Computed properties of Mg3Zn3Se4Te2 (P3m1)

This crystal was derived from Cd3Zn3Se4Te2 (P3m1; itself made from ZnSe by substitution) by replacing Cd by Mg.

The geometry is from r2SCAN (VASP, 450 eV cutoff) under symmetry constraints. Single-point runs followed with G0W0@r2SCAN (VASP). Values from PBEsol (VASP) follow a separate relaxation.

Computing times, on virtual CPUs of a shared Intel Xeon server
Method | k-points | One run
r2SCAN (VASP) | 7×7×1 | not given
r2SCAN (GPAW) | 7×7×1 | 9.6 min on 6 CPUs
PBEsol (VASP) | 7×7×1 | not given
OFR2 (VASP) | 7×7×1 | not given
HSE06 (VASP) | 4×4×1 | not given
HSE03 (VASP) | 4×4×1 | not given
G0W0@r2SCAN (VASP) | 4×4×1 | not given
evGW@r2SCAN (VASP) | 3×3×1 | not given
One run is the wall time to compute the 12-atom cell from scratch, at fixed geometry with those k-points, plus any analysis of its bands, orbitals and charges, which differs between methods.

The G0W0@r2SCAN gap is rough, as its basis and k-mesh aren't fully converged. Spin-orbit coupling is left out of the properties listed below, though the crystal holds Te.

data_Mg3Zn3Se4Te2
_symmetry_space_group_name_H-M 'P3m1'
_symmetry_Int_Tables_number 156
_cell_length_a 4.212
_cell_length_b 4.212
_cell_length_c 20.746
_cell_angle_alpha 90
_cell_angle_beta 90
_cell_angle_gamma 120
loop_
_atom_site_label
_atom_site_fract_x
_atom_site_fract_y
_atom_site_fract_z
Zn1 0 0 0.9997
Zn2 0.6667 0.3333 0.3171
Zn3 0.3333 0.6667 0.682
Se1 0.3333 0.6667 0.0352
Se2 0.6667 0.3333 0.199
Se3 0.6667 0.3333 0.7174
Se4 0 0 0.8813
Mg1 0.3333 0.6667 0.1594
Mg2 0 0 0.4985
Mg3 0.6667 0.3333 0.8417
Te1 0 0 0.3639
Te2 0.3333 0.6667 0.5548

At 0 K, the machine-learned potential PET-OMat-S finds no imaginary vibration in a supercell of 48 atoms.

Method | Band gap (eV) | Formation energy (eV/atom) | Volume per atom (Å³) | Harmonic-mean electron mass (m_e)
r2SCAN | 1.26 | −1.000 | 26.56 | 0.162
G0W0@r2SCAN | 2.19 | n/a | n/a | n/a
PBEsol | 0.65 | −0.790 | 26.27 | 0.121

In r2SCAN the gap is direct; the valence edge is mainly Te p; the conduction edge is mainly Zn s and Se s. evGW@r2SCAN tends to overestimate gaps. The self-consistent evGW@r2SCAN in the program VASP gives a band gap of 2.49 eV.